Co2TiSnO6 (R3)

Co2TiSnO6 was modelled from Ni2TiSnO6 (R3; itself made from NiTiO3 by substitution) by replacing Ni by Co.

We optimised the atoms and lattice with plane-wave PBEsol in VASP, keeping the symmetry. For comparison we relaxed it with the machine-learned potential MACE-MPA-0.

Computing times, on virtual CPUs of a shared server
Method | k-points | One run
PBEsol (VASP) | 8×8×8 | 2.8 min on 16 CPUs
MACE-MPA-0 | n/a | under 1 s on 1 CPU
One run is the wall time to compute the 10-atom cell from scratch, at fixed geometry with those k-points, plus any analysis of its bands, orbitals and charges, which differs between methods.

The density of states is a broadened average over interpolated bands, and can be 20% or more from the value at the Fermi level itself. PBEsol often misses the gap of magnetic compounds like this one. Bulk Co2TiSnO6 was computed with parallel spins. At its relaxed geometry under PBEsol, one antiparallel start ends about 85 meV per magnetic atom higher, and no other order was tried.

The crystal is trigonal, R3 (No. 146, hexagonal axes), with a = 5.126 Å, c = 13.930 Å. Its sites are O 9b (0.3213, 0.0189, 0.2483), 9b (0.6560, 0.0311, 0.0849); Ti 3a (0, 0, 0.8552); Co 3a (0, 0, 0.6490), 3a (0, 0, 0.3521); Sn 3a (0, 0, 0.1440).

Property | PBEsol | MACE-MPA-0
Formation energy (eV/atom) | −1.679 | n/a
Spin moment per atom (μB) | 0.60 | n/a
Volume per atom (Å³) | 10.57 | 11.26
Bulk modulus (GPa) | n/a | 163
Density of states within 0.4 eV of E_F (states/eV per atom) | 0.56 | n/a

It has no band gap in PBEsol, and the states at the Fermi level are mainly Co d.

At 0 K, MACE-MPA-0 finds no imaginary vibration in a supercell of 80 atoms.